Relaxed structures: BaCu6SeTe6

In BaCu6SeTe6, one Te atom in 12 (site 2 of 4) was replaced by Sb, I or Bi. All runs used one cell of 28 atoms, in which the atoms and the lattice relaxed.

Sb substituting for Te (site 2 of 4) in BaCu6SeTe6 (P2), 1 in 12, relaxed in r2SCAN:
28
Lattice="6.8189 0 7.0275 -6.9511 6.9727 -0.0129 -6.9511 -6.9727 -0.0129" pbc="T T T"
Te -10.427 -1.413 -0.019
Sb -3.476 -1.432 -0.006
Ba 0.008 -0.015 0.023
Te -10.427 1.412 -0.019
Te -3.476 1.398 -0.006
Te -6.904 -3.501 1.399
Te -6.909 3.439 1.419
Cu -9.039 -2.11 2.028
Cu -2.104 -2.095 1.978
Cu -9.008 2.104 2.121
Cu -2.063 2.156 2.114
Cu -4.815 -4.869 2.19
Cu -4.797 2.131 2.18
Te -1.485 -0.003 3.446
Se -3.533 -3.331 3.474
Te -8.44 -0.032 3.476
Te -5.594 -0.032 3.513
Se -3.55 3.642 3.528
Te 1.353 -0.003 3.568
Cu -2.287 -4.842 4.821
Cu -2.268 2.104 4.812
Cu -5.026 2.104 4.868
Cu 1.931 2.156 4.901
Cu -4.995 -2.11 4.961
Cu 1.972 -2.095 5.036
Te -0.175 -3.534 5.583
Te -0.179 3.472 5.603
Ba -0.14 -0.015 6.992

Sb substituting for Te (site 2 of 4) in BaCu6SeTe6 (P2), 1 in 12, relaxed in PBEsol:
28
Lattice="6.7148 0 6.9265 -6.8534 6.8747 -0.0045 -6.8534 -6.8747 -0.0045" pbc="T T T"
Ba -6.841 -6.863 0.018
Sb -3.427 -1.451 -0.002
Te -10.28 -1.417 -0.007
Te -10.28 1.403 -0.007
Te -3.427 1.375 -0.002
Te -6.767 -3.432 1.399
Te -6.768 3.401 1.424
Cu -8.883 -2.087 1.998
Cu -2.026 -2.081 1.952
Cu -8.868 2.084 2.11
Cu -2.018 2.138 2.09
Cu -4.723 -4.818 2.174
Cu -4.693 2.078 2.17
Se -3.492 -3.243 3.429
Te -1.485 -0.016 3.403
Te -8.345 -0.049 3.458
Te -5.501 -0.049 3.455
Te 1.347 -0.016 3.519
Se -3.5 3.631 3.489
Cu -2.299 -4.796 4.748
Cu -2.269 2.057 4.743
Cu -4.977 2.084 4.803
Cu 1.879 2.138 4.832
Cu -4.962 -2.087 4.916
Cu 1.887 -2.081 4.97
Te -0.224 -3.474 5.494
Te -0.226 3.443 5.519
Ba -0.151 0.012 6.899

I substituting for Te (site 2 of 4) in BaCu6SeTe6 (P2), 1 in 12, relaxed in r2SCAN:
28
Lattice="6.7869 0 7.0739 -6.9319 6.9993 0.0004 -6.9319 -6.9993 0.0004" pbc="T T T"
Te -10.398 -1.774 0.001
I -3.466 -1.496 0
Ba -0.005 -0.005 0.016
Te -10.398 1.289 0.001
Te -3.466 2.136 0
Te -6.8 -3.5 1.435
Te -6.924 3.454 1.42
Cu -2.046 -2.172 2.136
Cu -8.951 -2.129 2.129
Cu -9.022 2.121 2.104
Cu -4.75 -4.92 2.159
Cu -1.963 2.17 2.177
Cu -4.833 2.115 2.251
Se -3.559 -3.38 3.526
Te -8.431 0.006 3.484
Te -1.503 -0.004 3.459
Se -3.518 3.619 3.549
Te -5.578 0.006 3.591
Te 1.358 -0.004 3.615
Cu -2.243 -4.884 4.824
Cu 1.901 -2.172 4.939
Cu -5.057 -2.129 4.947
Cu -2.327 2.079 4.915
Cu 1.818 2.17 4.897
Cu -4.987 2.121 4.971
Te -0.277 3.499 5.64
Te -0.153 -3.546 5.655
Ba -0.14 -0.005 7.058

I substituting for Te (site 2 of 4) in BaCu6SeTe6 (P2), 1 in 12, relaxed in PBEsol:
28
Lattice="6.661 0 6.9684 -6.8199 6.9083 0.0164 -6.8199 -6.9083 0.0164" pbc="T T T"
Ba -6.821 -6.883 0.035
Te -10.23 -1.759 0.025
I -3.41 -1.434 0.008
Te -10.23 1.28 0.025
Te -3.41 2.092 0.008
Te -6.653 -3.442 1.449
Te -6.759 3.432 1.424
Cu -8.779 -2.121 2.108
Cu -2.004 -2.149 2.069
Cu -8.851 2.115 2.095
Cu -4.652 -4.885 2.171
Cu -4.728 2.044 2.247
Cu -1.923 2.144 2.174
Te -8.32 -0.009 3.444
Te -1.506 -0.03 3.425
Se -3.498 -3.299 3.496
Se -3.481 3.609 3.506
Te -5.478 -0.009 3.573
Te 1.347 -0.03 3.559
Cu -2.251 -4.865 4.754
Cu -2.326 2.024 4.83
Cu 1.764 2.144 4.811
Cu -5.02 -2.121 4.91
Cu 1.845 -2.149 4.916
Cu -4.948 2.115 4.923
Te -0.22 -3.476 5.577
Te -0.326 3.466 5.552
Ba -0.158 0.025 6.966

Bi substituting for Te (site 2 of 4) in BaCu6SeTe6 (P2), 1 in 12, relaxed in r2SCAN:
28
Lattice="6.8487 0 7.0288 -6.9749 6.9846 -0.0193 -6.9749 -6.9846 -0.0193" pbc="T T T"
Bi -3.487 -1.541 -0.01
Te -10.462 -1.411 -0.029
Ba 0.025 -0.004 0.029
Te -10.462 1.42 -0.029
Te -3.487 1.386 -0.01
Te -6.937 -3.496 1.381
Te -6.905 3.428 1.425
Cu -9.073 -2.106 2.015
Cu -2.015 -2.113 2.069
Cu -9.026 2.108 2.121
Cu -2.074 2.172 2.093
Cu -4.838 -4.855 2.164
Cu -4.783 2.126 2.183
Te -1.483 0.027 3.444
Se -3.555 -3.332 3.458
Te -8.466 -0.036 3.47
Te -5.61 -0.036 3.501
Se -3.546 3.653 3.533
Te 1.357 0.027 3.566
Cu -2.318 -4.859 4.807
Cu -2.263 2.129 4.826
Cu 1.889 -2.113 4.941
Cu -5.05 2.108 4.85
Cu 1.948 2.172 4.916
Cu -5.003 -2.106 4.956
Te -0.196 -3.556 5.565
Te -0.164 3.489 5.609
Ba -0.151 -0.004 6.981

Bi substituting for Te (site 2 of 4) in BaCu6SeTe6 (P2), 1 in 12, relaxed in PBEsol:
28
Lattice="6.7456 0 6.9261 -6.878 6.8875 -0.0111 -6.878 -6.8875 -0.0111" pbc="T T T"
Ba -6.845 -6.864 0.02
Bi -3.439 -1.574 -0.006
Te -10.317 -1.412 -0.017
Te -3.439 1.349 -0.006
Te -10.317 1.414 -0.017
Te -6.8 -3.425 1.38
Te -6.765 3.384 1.429
Cu -8.918 -2.082 1.982
Cu -1.939 -2.096 2.043
Cu -8.891 2.087 2.11
Cu -2.032 2.157 2.066
Cu -4.746 -4.799 2.15
Cu -4.68 2.072 2.171
Se -3.511 -3.242 3.414
Te -5.517 -0.055 3.439
Te -1.483 0.02 3.4
Te -8.372 -0.055 3.453
Te 1.351 0.02 3.515
Se -3.499 3.646 3.49
Cu -2.331 -4.816 4.732
Cu -4.998 2.087 4.783
Cu -2.264 2.089 4.754
Cu 1.9 2.157 4.849
Cu -4.971 -2.082 4.91
Cu 1.806 -2.096 4.872
Te -0.245 -3.504 5.474
Te -0.21 3.462 5.524
Ba -0.165 0.023 6.884
